Relaxed structures: InAl2C

Films of InAl2C with (10-10) faces were cut to different thicknesses. Each has the bulk's composition, and bare surfaces. Indices refer to the conventional cell of the ordered crystal (P63/mmc). The in-plane lattice was held at the bulk's, and all atoms relaxed.

InAl2C (P63/mmc), relaxed in PBEsol:
{"group": "P6_3/mmc", "cell": {"a": 3.126, "c": 13.884}, "sites": [["Al", "4f", "1/3", "2/3", 0.5743], ["C", "2a", 0, 0, 0], ["In", "2c", "1/3", "2/3", 0.25]]}

The (10-10) surface of InAl2C (P63/mmc), 5.4 Å film, relaxed in PBEsol:
16
Lattice="3.1263 0 0 0 13.8844 0 0 0 17.515" pbc="T T F"
In 0 10.413 5.414
Al 0 8.091 6.7
Al 0 12.736 6.7
C 1.563 7.057 7.412
C 1.563 13.77 7.412
Al 0 0.962 8.162
Al 0 5.981 8.162
In 1.563 10.413 8.46
In 0 3.471 9.056
Al 1.563 7.904 9.353
Al 1.563 12.923 9.353
C 0 0.114 10.103
C 0 6.828 10.103
Al 1.563 1.148 10.815
Al 1.563 5.794 10.815
In 1.563 3.471 12.101

The (10-10) surface of InAl2C (P63/mmc), 5.4 Å film, relaxed in r2SCAN:
16
Lattice="3.1294 0 0 0 13.9267 0 0 0 17.515" pbc="T T F"
In 0 10.445 5.475
Al 0 8.096 6.69
Al 0 12.794 6.69
C 1.565 7.089 7.413
C 1.565 13.801 7.413
Al 0 0.95 8.156
Al 0 6.013 8.156
In 1.565 10.445 8.613
In 0 3.482 8.902
Al 1.565 7.914 9.359
Al 1.565 12.976 9.359
C 0 0.126 10.102
C 0 6.838 10.102
Al 1.565 1.133 10.825
Al 1.565 5.83 10.825
In 1.565 3.482 12.04

The (10-10) surface of InAl2C (P63/mmc), 8.1 Å film, relaxed in PBEsol:
24
Lattice="3.1263 0 0 0 13.8844 0 0 0 20.224" pbc="T T F"
In 0 10.413 5.584
Al 0 7.982 6.65
Al 0 12.844 6.65
C 1.563 6.987 7.383
C 1.563 13.84 7.383
Al 0 0.973 8.214
Al 0 5.969 8.214
In 1.563 10.413 8.502
In 0 3.471 8.843
Al 1.563 7.935 9.246
Al 1.563 12.891 9.246
C 0 0 10.112
C 0 6.942 10.112
Al 1.563 0.993 10.978
Al 1.563 5.949 10.978
In 0 10.413 11.381
In 1.563 3.471 11.722
Al 0 7.916 12.01
Al 0 12.911 12.01
C 1.563 0.044 12.841
C 1.563 6.898 12.841
Al 0 1.04 13.574
Al 0 5.902 13.574
In 0 3.471 14.64

The (10-10) surface of InAl2C (P63/mmc), 8.1 Å film, relaxed in r2SCAN:
24
Lattice="3.1294 0 0 0 13.9267 0 0 0 20.224" pbc="T T F"
In 0 10.445 5.658
Al 0 7.999 6.626
Al 0 12.891 6.626
C 1.565 7.025 7.376
C 1.565 13.865 7.376
Al 0 0.964 8.19
Al 0 6 8.19
In 1.565 10.445 8.614
In 0 3.482 8.692
Al 1.565 7.945 9.24
Al 1.565 12.945 9.24
C 0 0 10.112
C 0 6.963 10.112
Al 1.565 0.982 10.984
Al 1.565 5.982 10.984
In 0 10.445 11.532
In 1.565 3.482 11.61
Al 0 7.927 12.034
Al 0 12.963 12.034
C 1.565 0.061 12.848
C 1.565 6.902 12.848
Al 0 1.036 13.598
Al 0 5.927 13.598
In 0 3.482 14.566

The (10-10) surface of InAl2C (P63/mmc), 10.8 Å film, relaxed in PBEsol:
32
Lattice="3.1263 0 0 0 13.8844 0 0 0 22.9331" pbc="T T F"
In 0 3.471 6.604
Al 0 7.881 6.793
Al 0 12.945 6.793
C 1.563 0.06 7.478
C 1.563 6.882 7.478
In 0 10.413 7.616
Al 0 1.128 8.343
Al 0 5.814 8.343
Al 1.563 7.917 9.282
Al 1.563 12.91 9.282
In 1.563 3.471 9.412
C 0 0.058 10.138
C 0 6.884 10.138
In 1.563 10.413 10.573
Al 1.563 1.076 11.061
Al 1.563 5.866 11.061
Al 0 8.018 11.873
Al 0 12.809 11.873
In 0 3.471 12.36
C 1.563 7 12.795
C 1.563 13.827 12.795
In 0 10.413 13.521
Al 0 0.975 13.651
Al 0 5.968 13.651
Al 1.563 8.07 14.59
Al 1.563 12.756 14.59
In 1.563 3.471 15.317
C 0 7.002 15.455
C 0 13.824 15.455
Al 1.563 0.939 16.14
Al 1.563 6.003 16.14
In 1.563 10.413 16.329

The (10-10) surface of InAl2C (P63/mmc), 13.5 Å film, relaxed in PBEsol:
40
Lattice="3.1263 0 0 0 13.8844 0 0 0 25.6421" pbc="T T F"
In 0 3.471 6.689
Al 0 7.907 6.822
Al 0 12.92 6.822
C 1.563 0.035 7.49
C 1.563 6.907 7.49
In 0 10.413 7.656
Al 0 1.115 8.334
Al 0 5.828 8.334
Al 1.563 7.912 9.305
Al 1.563 12.915 9.305
In 1.563 3.471 9.417
C 0 0.075 10.151
C 0 6.867 10.151
In 1.563 10.413 10.53
Al 1.563 1.084 11.076
Al 1.563 5.858 11.076
Al 0 7.967 11.913
Al 0 12.859 11.913
In 0 3.471 12.2
C 1.563 0 12.821
C 1.563 6.942 12.821
In 0 10.413 13.442
Al 0 1.025 13.729
Al 0 5.917 13.729
Al 1.563 8.027 14.566
Al 1.563 12.8 14.566
In 1.563 3.471 15.112
C 0 7.018 15.491
C 0 13.809 15.491
In 1.563 10.413 16.225
Al 1.563 0.97 16.337
Al 1.563 5.972 16.337
Al 0 8.057 17.308
Al 0 12.77 17.308
In 0 3.471 17.986
C 1.563 6.977 18.152
C 1.563 13.849 18.152
Al 0 0.965 18.82
Al 0 5.978 18.82
In 0 10.413 18.953
